Relaxed structures: Ir3CuAl6

Biaxial strain was applied to Ir3CuAl6 in the (0001) plane. Positive strain is tensile. The atoms and the rest of the lattice relaxed, so that the only stress is the imposed one.

Ir3CuAl6 (P3m1), -2% biaxial strain in the (0001) plane, relaxed in r2SCAN (VASP):
{"group": "P3m1", "cell": {"a": 4.08, "c": 10.397}, "sites": [["Al", "1a", 0, 0, 0.1789], ["Al", "1a", 0, 0, 0.6762], ["Al", "1b", "1/3", "2/3", 0.0158], ["Al", "1b", "1/3", "2/3", 0.4971], ["Al", "1c", "2/3", "1/3", 0.3187], ["Al", "1c", "2/3", "1/3", 0.8211], ["Cu", "1a", 0, 0, 0.9218], ["Ir", "1a", 0, 0, 0.4168], ["Ir", "1c", "2/3", "1/3", 0.0683], ["Ir", "1c", "2/3", "1/3", 0.5853]]}

Ir3CuAl6 (P3m1), -2% biaxial strain in the (0001) plane, relaxed in PBEsol (GPAW):
{"group": "P3m1", "cell": {"a": 4.081, "c": 10.397}, "sites": [["Al", "1a", 0, 0, 0.1795], ["Al", "1a", 0, 0, 0.6768], ["Al", "1b", "1/3", "2/3", 0.0145], ["Al", "1b", "1/3", "2/3", 0.4974], ["Al", "1c", "2/3", "1/3", 0.3185], ["Al", "1c", "2/3", "1/3", 0.8208], ["Cu", "1a", 0, 0, 0.9223], ["Ir", "1a", 0, 0, 0.4179], ["Ir", "1c", "2/3", "1/3", 0.0683], ["Ir", "1c", "2/3", "1/3", 0.584]]}

Ir3CuAl6 (P3m1), -1% biaxial strain in the (0001) plane, relaxed in r2SCAN (VASP):
{"group": "P3m1", "cell": {"a": 4.122, "c": 10.321}, "sites": [["Al", "1a", 0, 0, 0.1784], ["Al", "1a", 0, 0, 0.6753], ["Al", "1b", "1/3", "2/3", 0.0183], ["Al", "1b", "1/3", "2/3", 0.4966], ["Al", "1c", "2/3", "1/3", 0.3193], ["Al", "1c", "2/3", "1/3", 0.8207], ["Cu", "1a", 0, 0, 0.9224], ["Ir", "1a", 0, 0, 0.4173], ["Ir", "1c", "2/3", "1/3", 0.0677], ["Ir", "1c", "2/3", "1/3", 0.5841]]}

Ir3CuAl6 (P3m1), -1% biaxial strain in the (0001) plane, relaxed in PBEsol (GPAW):
{"group": "P3m1", "cell": {"a": 4.122, "c": 10.318}, "sites": [["Al", "1a", 0, 0, 0.1789], ["Al", "1a", 0, 0, 0.6759], ["Al", "1b", "1/3", "2/3", 0.0169], ["Al", "1b", "1/3", "2/3", 0.4969], ["Al", "1c", "2/3", "1/3", 0.3191], ["Al", "1c", "2/3", "1/3", 0.8205], ["Cu", "1a", 0, 0, 0.923], ["Ir", "1a", 0, 0, 0.4185], ["Ir", "1c", "2/3", "1/3", 0.0677], ["Ir", "1c", "2/3", "1/3", 0.5827]]}

Ir3CuAl6 (P3m1), +1% biaxial strain in the (0001) plane, relaxed in r2SCAN (VASP):
{"group": "P3m1", "cell": {"a": 4.205, "c": 10.182}, "sites": [["Al", "1a", 0, 0, 0.1772], ["Al", "1a", 0, 0, 0.6741], ["Al", "1b", "1/3", "2/3", 0.0228], ["Al", "1b", "1/3", "2/3", 0.496], ["Al", "1c", "2/3", "1/3", 0.32], ["Al", "1c", "2/3", "1/3", 0.82], ["Cu", "1a", 0, 0, 0.9233], ["Ir", "1a", 0, 0, 0.4184], ["Ir", "1c", "2/3", "1/3", 0.0667], ["Ir", "1c", "2/3", "1/3", 0.5815]]}

Ir3CuAl6 (P3m1), +1% biaxial strain in the (0001) plane, relaxed in PBEsol (GPAW):
{"group": "P3m1", "cell": {"a": 4.205, "c": 10.177}, "sites": [["Al", "1a", 0, 0, 0.1777], ["Al", "1a", 0, 0, 0.6749], ["Al", "1b", "1/3", "2/3", 0.0214], ["Al", "1b", "1/3", "2/3", 0.4962], ["Al", "1c", "2/3", "1/3", 0.3197], ["Al", "1c", "2/3", "1/3", 0.8197], ["Cu", "1a", 0, 0, 0.9239], ["Ir", "1a", 0, 0, 0.4196], ["Ir", "1c", "2/3", "1/3", 0.0668], ["Ir", "1c", "2/3", "1/3", 0.5801]]}

Ir3CuAl6 (P3m1), +2% biaxial strain in the (0001) plane, relaxed in r2SCAN (VASP):
{"group": "P3m1", "cell": {"a": 4.247, "c": 10.12}, "sites": [["Al", "1a", 0, 0, 0.1766], ["Al", "1a", 0, 0, 0.6738], ["Al", "1b", "1/3", "2/3", 0.0249], ["Al", "1b", "1/3", "2/3", 0.4959], ["Al", "1c", "2/3", "1/3", 0.3201], ["Al", "1c", "2/3", "1/3", 0.8196], ["Cu", "1a", 0, 0, 0.9236], ["Ir", "1a", 0, 0, 0.4189], ["Ir", "1c", "2/3", "1/3", 0.0664], ["Ir", "1c", "2/3", "1/3", 0.5802]]}

Ir3CuAl6 (P3m1), +2% biaxial strain in the (0001) plane, relaxed in PBEsol (GPAW):
{"group": "P3m1", "cell": {"a": 4.247, "c": 10.115}, "sites": [["Al", "1a", 0, 0, 0.177], ["Al", "1a", 0, 0, 0.6747], ["Al", "1b", "1/3", "2/3", 0.0235], ["Al", "1b", "1/3", "2/3", 0.4961], ["Al", "1c", "2/3", "1/3", 0.3198], ["Al", "1c", "2/3", "1/3", 0.8194], ["Cu", "1a", 0, 0, 0.9242], ["Ir", "1a", 0, 0, 0.4202], ["Ir", "1c", "2/3", "1/3", 0.0665], ["Ir", "1c", "2/3", "1/3", 0.5787]]}

Ir3CuAl6 (P3m1), +2% biaxial strain in the (0001) plane, other dimensions held, relaxed in r2SCAN (VASP):
{"group": "P3m1", "cell": {"a": 4.247, "c": 10.25}, "sites": [["Al", "1a", 0, 0, 0.1774], ["Al", "1a", 0, 0, 0.6727], ["Al", "1b", "1/3", "2/3", 0.0252], ["Al", "1b", "1/3", "2/3", 0.4955], ["Al", "1c", "2/3", "1/3", 0.3204], ["Al", "1c", "2/3", "1/3", 0.8195], ["Cu", "1a", 0, 0, 0.9237], ["Ir", "1a", 0, 0, 0.4183], ["Ir", "1c", "2/3", "1/3", 0.0662], ["Ir", "1c", "2/3", "1/3", 0.5811]]}

Ir3CuAl6 (P3m1), +2% biaxial strain in the (0001) plane, other dimensions held, relaxed in PBEsol (GPAW):
{"group": "P3m1", "cell": {"a": 4.247, "c": 10.245}, "sites": [["Al", "1a", 0, 0, 0.1778], ["Al", "1a", 0, 0, 0.6735], ["Al", "1b", "1/3", "2/3", 0.0238], ["Al", "1b", "1/3", "2/3", 0.4958], ["Al", "1c", "2/3", "1/3", 0.3201], ["Al", "1c", "2/3", "1/3", 0.8193], ["Cu", "1a", 0, 0, 0.9242], ["Ir", "1a", 0, 0, 0.4196], ["Ir", "1c", "2/3", "1/3", 0.0664], ["Ir", "1c", "2/3", "1/3", 0.5795]]}
